Relaxed structures: CaIrGa6

In CaIrGa6, a fraction x of the Ga atoms was replaced by Al. Every composition used one cell of 8 atoms with 6 of these sites, and the atoms and the lattice relaxed.

CaIrAlGa5 (P4mm), relaxed in PBEsol (GPAW):
{"group": "P4mm", "cell": {"a": 4.224, "c": 8.479}, "sites": [["Al", "1b", 0.5, 0.5, 0.1458], ["Ca", "1a", 0, 0, 0.99], ["Ga", "1b", 0.5, 0.5, 0.8548], ["Ga", "2c", 0, 0.5, 0.3349], ["Ga", "2c", 0, 0.5, 0.6678], ["Ir", "1a", 0, 0, 0.504]]}

CaIrAl3Ga3 (P4mm), relaxed in PBEsol (GPAW):
{"group": "P4mm", "cell": {"a": 4.207, "c": 8.507}, "sites": [["Al", "1b", 0.5, 0.5, 0.1452], ["Al", "2c", 0, 0.5, 0.6644], ["Ca", "1a", 0, 0, 0.9947], ["Ga", "1b", 0.5, 0.5, 0.8555], ["Ga", "2c", 0, 0.5, 0.3341], ["Ir", "1a", 0, 0, 0.5076]]}

CaIrAl5Ga (P4mm), relaxed in PBEsol (GPAW):
{"group": "P4mm", "cell": {"a": 4.19, "c": 8.585}, "sites": [["Al", "1b", 0.5, 0.5, 0.8579], ["Al", "2c", 0, 0.5, 0.3351], ["Al", "2c", 0, 0.5, 0.6611], ["Ca", "1a", 0, 0, 0.0079], ["Ga", "1b", 0.5, 0.5, 0.1455], ["Ir", "1a", 0, 0, 0.4964]]}

CaIrAl6 (P4/mmm), relaxed in PBEsol (GPAW):
{"group": "P4/mmm", "cell": {"a": 4.194, "c": 8.708}, "sites": [["Al", "2h", 0.5, 0.5, 0.1451], ["Al", "4i", 0, 0.5, 0.3392], ["Ca", "1a", 0, 0, 0], ["Ir", "1b", 0, 0, 0.5]]}
